Computed properties of Nb4GeC3 (P-43m)

This crystal was built from SiC (F-43m) by replacing 25% of the C by Ge in an ordered pattern, then replacing Si by Nb.

Method
The geometry is from LDA (our DFT code, 420 eV cutoff) under symmetry constraints. Values from the machine-learned potential PET-OMat-S and r2SCAN (our DFT code) follow a separate relaxation.

Computing times, on virtual CPUs of a shared Intel Xeon (Granite Rapids) server
Method | k-points | One run
LDA (our DFT code) | 7×7×7 | 33 s on 1 CPU
r2SCAN (our DFT code) | 7×7×7 | 20 s on 1 CPU
PET-OMat-S | n/a | under 1 s on 1 CPU
One run is the wall time to compute the 8-atom cell from scratch, at fixed geometry with those k-points, plus any analysis of its bands, orbitals and charges, which differs between methods.

A machine-learned potential finds that this structure, once disturbed, distorts and gains at least 22 meV per atom. The density of states is a broadened average over interpolated bands, and can be 20% or more from the value at the Fermi level itself. The formation energy's elemental references include diamond-cubic C.

Structure
The crystal is cubic (P-43m). Its primitive cell in POSCAR format:
Nb4GeC3
1.0
0 0 5.0059
0 -5.0059 0
5.0059 0 0
Ge C Nb
1 3 4
Direct
0 0 0
0 0.5 0.5
0.5 0 0.5
0.5 0.5 0
0.7101 0.2899 0.7101
0.7101 0.7101 0.2899
0.2899 0.2899 0.2899
0.2899 0.7101 0.7101

Properties
Formation energy (eV/atom): LDA gives 0.206, PET-OMat-S gives 0.173, r2SCAN gives 0.031
Volume per atom (Å³): LDA gives 15.68, PET-OMat-S gives 16.58, r2SCAN gives 16.29
Bulk modulus (GPa): r2SCAN gives 167
Density of states at E_F (states/eV per atom): LDA gives 0.47, r2SCAN gives 0.42
Shear modulus (GPa): r2SCAN gives 14
Highest phonon at Γ (cm⁻¹): LDA gives 653, PET-OMat-S gives 601, r2SCAN gives 621

It has no band gap in LDA, and the states at the Fermi level are mainly Nb d.

Stability
At 0 K, LDA finds almost no stiffness against one strain, though local-orbital WC in the program SIESTA finds no imaginary vibration at the zone centre. In LDA it is unstable against its elements.